Orthorhombic Zr5NbFe3Zn3 from first principles

Zr5NbFe3Zn3 was modelled from Ti2FeZn (P4/mmm) by replacing Ti by Nb, then replacing 83.3% of the Nb by Zr in an ordered pattern.

Method
The geometry is from r2SCAN (VASP, 450 eV cutoff) under symmetry constraints. Values from PBEsol (GPAW) and the machine-learned potential SevenNet-0 follow a separate relaxation.

Computing times, on virtual CPUs of a shared Intel Xeon server
Method | k-points | One run
r2SCAN (VASP) | 7×7×4 | not given
r2SCAN (GPAW) | 7×7×4 | 17 min on 8 CPUs
PBEsol (GPAW) | 7×7×4 | 6.9 min on 8 CPUs
SevenNet-0 | n/a | under 1 s on 1 CPU
PBEsol+DMFT (w2dynamics) | 8×6×8 | not given
One run is the wall time to compute the 12-atom cell from scratch, at fixed geometry with those k-points, plus any analysis of its bands, orbitals and charges, which differs between methods. DMFT's k-points and times are for primitive cells, which can have fewer atoms, and one run covers its bands and all the iterations of its loop.

The cell's proportions changed by 25% as it relaxed. r2SCAN tends to overstate a metal's moments. The density of states is a broadened average over interpolated bands, and can be 20% or more from the value at the Fermi level itself. The spins were started parallel, and another order may lie lower.

Structure
The crystal is orthorhombic, Cmm2 (No. 35), with a = 4.599 Å, b = 13.797 Å, c = 6.479 Å. Its sites are Zr 4e (0, 0.1678, 0.236), 2b (0, 1/2, 0.239), 4e (0, 0.1657, 0.761); Nb 2b (0, 1/2, 0.770); Fe 4e (0, 0.3381, 0.993), 2a (0, 0, 0.987); Zn 4e (0, 0.3364, 0.507), 2a (0, 0, 0.509).

Stability
At 0 K, SevenNet-0 finds no imaginary vibration in a supercell of 48 atoms.

Properties
Formation energy (eV/atom): r2SCAN gives −0.155, PBEsol gives −0.207, SevenNet-0 gives −0.220
Spin moment per atom (μB): r2SCAN gives 0.15, PBEsol gives 0.14
Volume per atom (Å³): r2SCAN gives 17.13, PBEsol gives 16.34, SevenNet-0 gives 16.88
Bulk modulus (GPa): SevenNet-0 gives 142
Density of states within 0.4 eV of E_F (states/eV per atom): r2SCAN gives 0.69, PBEsol gives 0.73

It has no band gap in r2SCAN, and the states at the Fermi level are mainly Zr d and Fe d. Dynamical mean-field theory (PBEsol+DMFT in w2dynamics; U = 6.6 eV and J = 0.82 eV on Fe d; U = 3 eV and J = 0.48 eV on Nb d) describes the paramagnet at 600 K. Such results depend on U and J. The paramagnet is a metal whose quasiparticles are damped, so its mass enhancement is rough. It has a mass enhancement of 1.9 and unscreened d moments of up to 0.9 μB.